Relaxed structures: V3Se4Te2

In V3Se4Te2, the spins of the V atoms were started parallel, alternating in sign from one plane of V to the next, or absent. The atoms, the lattice and the sizes of the moments relaxed in each state.

V3Se4Te2 (P3m1), spins ferromagnetic, unstable to distortion according to a learned potential, relaxed in rev-vdW-DF2 (VASP):
{"group": "P3m1", "cell": {"a": 3.389, "c": 20.136}, "sites": [["Se", "1a", 0, 0, 0.5917], ["Se", "1a", 0, 0, 0.748], ["Se", "1b", "1/3", "2/3", 0.2818], ["Se", "1b", "1/3", "2/3", 0.4385], ["Te", "1b", "1/3", "2/3", 0.09], ["Te", "1b", "1/3", "2/3", 0.9086], ["V", "1a", 0, 0, 0.3604], ["V", "1a", 0, 0, 0.9991], ["V", "1b", "1/3", "2/3", 0.6697]]}

V3Se4Te2 (started in P3m1), spins alternating (11-20) planes, relaxed in rev-vdW-DF2 (VASP) (doubtful: the cells may differ in a second way, such as a distortion that only some of them made, so their differences needn't come from the stated change):
{"group": "Cm", "cell": {"a": 5.866, "b": 3.386, "c": 19.328, "beta": 95.87}, "sites": [["Se", "2a", 0.0296, 0, 0.4117], ["Se", "2a", 0.2487, 0.5, 0.5697], ["Se", "2a", 0.3033, 0.5, 0.732], ["Se", "2a", 0.4749, 0.5, 0.2493], ["Te", "2a", 0.0233, 0.5, 0.8948], ["Te", "2a", 0.0867, 0.5, 0.0838], ["V", "2a", 0.1095, 0, 0.6511], ["V", "2a", 0.1689, 0.5, 0.3305], ["V", "2a", 0.3884, 0.5, 0.9893]]}

V3Se4Te2 (P3m1), no spin, relaxed in rev-vdW-DF2 (VASP):
{"group": "P3m1", "cell": {"a": 3.379, "c": 19.939}, "sites": [["Se", "1a", 0, 0, 0.5915], ["Se", "1a", 0, 0, 0.7484], ["Se", "1b", "1/3", "2/3", 0.2808], ["Se", "1b", "1/3", "2/3", 0.438], ["Te", "1b", "1/3", "2/3", 0.0915], ["Te", "1b", "1/3", "2/3", 0.9086], ["V", "1a", 0, 0, 0.3592], ["V", "1a", 0, 0, 0.9999], ["V", "1b", "1/3", "2/3", 0.6698]]}
